Computed properties of Y4O4IBr3 (Cm)

Y4O4IBr3 was derived from YOCl (R-3m) by replacing Cl by Br, then replacing 25% of the Br by I in an ordered pattern.

The DFT code relaxed the cell in r2SCAN+D3(BJ), with the DFT code's soft PAW datasets, plane waves to 500 eV, Gaussian smearing of 0.02 eV. A copy was also relaxed with the hybrid HSE06+D3(BJ) and rVV10.

Computing times, on virtual CPUs of a shared Intel Xeon server
Method | k-points | One run
r2SCAN+D3(BJ) | 7×4×7 | 5.5 min on 2 CPUs
rVV10 | 7×4×7 | 3 min on 2 CPUs
HSE06+D3(BJ) | 4×3×4 | 3.8 min on 2 CPUs
One run is the wall time to compute the 12-atom cell from scratch, at fixed geometry with those k-points, plus any analysis of its bands, orbitals and charges, which differs between methods. Semilocal runs correct the energies, forces and stresses of HSE06+D3(BJ) for a coarse k-mesh, and a single run's time leaves them out.

Spin-orbit coupling is left out of the properties listed below, though the crystal holds I. The formation energy's elemental references include the Br2 molecule and the I2 molecule. HSE06+D3(BJ): In tests on layered crystals, this functional made a layer's own lattice about 1% too small, and put the layers about 3% too close. The HSE06+D3(BJ) k-mesh is coarse, which can put its gap about 0.05 eV off.

Property | r2SCAN+D3(BJ) | HSE06+D3(BJ) | rVV10
Band gap (eV) | 2.92 | 3.59 | 2.41
Formation energy (eV/atom) | −3.287 | −3.235 | −3.133
Volume per atom (Å³) | 21.68 | 20.81 | 22.04
Bulk modulus (GPa) | n/a | n/a | 41
Harmonic-mean electron mass (m_e) | 1.209 | 1.153 | 1.269
Harmonic-mean hole mass (m_e) | 0.77 | 0.70 | 0.77

In r2SCAN+D3(BJ) the gap is indirect; the valence edge is mainly I p; the conduction edge is mainly Y d.

At 0 K, r2SCAN+D3(BJ) finds no imaginary vibration at the zone centre.

Monoclinic, Cm (No. 8), with a = 20.504 Å, b = 3.843 Å, c = 6.641 Å, β = 96.0°
O 2a (0.2096, 0, 0.069), 2a (0.7093, 0, 0.571), 2a (0.7930, 0, 0.931), 2a (0.2927, 0, 0.431)
I 2a (0.0743, 0, 0.693)
Br 2a (0.5884, 0, 0.197), 2a (0.9144, 0, 0.303), 2a (0.4139, 0, 0.804)
Y 2a (0.3205, 0, 0.106), 2a (0.8201, 0, 0.606), 2a (0.6820, 0, 0.896), 2a (0.1818, 0, 0.393)